La2CoZn8 (P4/mmm)

The starting structure is that of La2IrIn8 (P4/mmm), with Ir replaced by Co, and In replaced by Zn.

VASP relaxed the atoms and the lattice in PBE, with PBE PAW potentials (Co, Zn, La), a 520 eV cutoff, Gaussian smearing of 0.1 eV and 5×5×2 k-points along the computed cell's own vectors. The spins are collinear and spin–orbit coupling is left out, so no moment has an orbital part. An atom's moment is the part within a sphere round it, so the atoms' moments needn't add up to the cell's. In a test, such moments on V to Ni lay typically 0.2 to 0.4 μB from measured ordered moments. In a test, a search of spin orders like the one below ended with antiparallel spins for three in four known antiferromagnets, and with parallel ones for seven in eight ferromagnets.

Computing times, on virtual CPUs of a shared server
Method | k-points | Work | Runs | Total CPU time
PBE (VASP) | 5×5×2 | 1 cell of 22 atoms, relaxed | 9 | 11 h
A total includes any relaxation, mostly from another method's geometry, and further runs for band edges, spin states, other properties or references, whose cells and meshes can differ.

A machine-learned potential finds that the relaxed structure, once disturbed, distorts and gains about 87 meV per atom or more. The atoms moved far, or the cell changed much in shape, as it relaxed. So its bonds may not be those of the starting structure. The PBE formation energy is against the pure elements, each relaxed by the same method, and has no fitted corrections. In a test on known compounds, such values lay typically 0.05 eV per atom from measured enthalpies, and over 0.18 in one case of ten. It doesn't show whether the crystal is stable against other compounds.

Property | Method and value
Net spin moment of the 22-atom cell | PBE gives 0.00 μB
Formation energy | PBE gives −0.099 eV/atom
Volume | PBE gives 20.55 Å³ per atom

In PBE the state given has antiparallel spins that cancel, and no gap or one of under 0.1 eV. Its spins started with sizes of 2.5 μB on Co. The cell was doubled to hold this order. The crystal was first relaxed from a start with parallel spins, and two other patterns of signs were then tried at that geometry. The lower lay 17 meV per atom of Co below the first state, so it was relaxed in its turn and is the one given. The first had parallel spins, with a net moment of 1.16 μB for this cell. An order that wasn't tried may lie lower. The relaxation kept the symmetry of the atoms and their starting spins. Any distortions of under 0.02 Å were then averaged out.

The crystal is tetragonal (P4/mmm). Its 22-atom cell in fractional coordinates:
a, b, c = 6.028, 6.028, 12.446 Å; α, β, γ = 90°, 90°, 90°
Co 0 0 0.5
Co 0.5 0.5 0.5
Zn 0.75 0.75 0
Zn 0.75 0.25 0
Zn 0.75 0.25 0.3971
Zn 0.75 0.75 0.3971
Zn 0.75 0.25 0.6029
Zn 0.75 0.75 0.6029
Zn 0.5 0 0.2678
Zn 0.5 0 0.7322
Zn 0.25 0.25 0
Zn 0.25 0.75 0
Zn 0.25 0.75 0.3971
Zn 0.25 0.25 0.3971
Zn 0.25 0.75 0.6029
Zn 0.25 0.25 0.6029
Zn 0 0.5 0.2678
Zn 0 0.5 0.7322
La 0 0 0.1967
La 0 0 0.8033
La 0.5 0.5 0.1967
La 0.5 0.5 0.8033

Spin moments in μB, in the same order of atoms:
PBE: 0.82 −0.82 0.00 0.00 0.00 0.00 0.00 0.00 0.00 0.00 0.00 0.00 0.00 0.00 0.00 0.00 0.00 0.00 0.03 0.03 −0.03 −0.03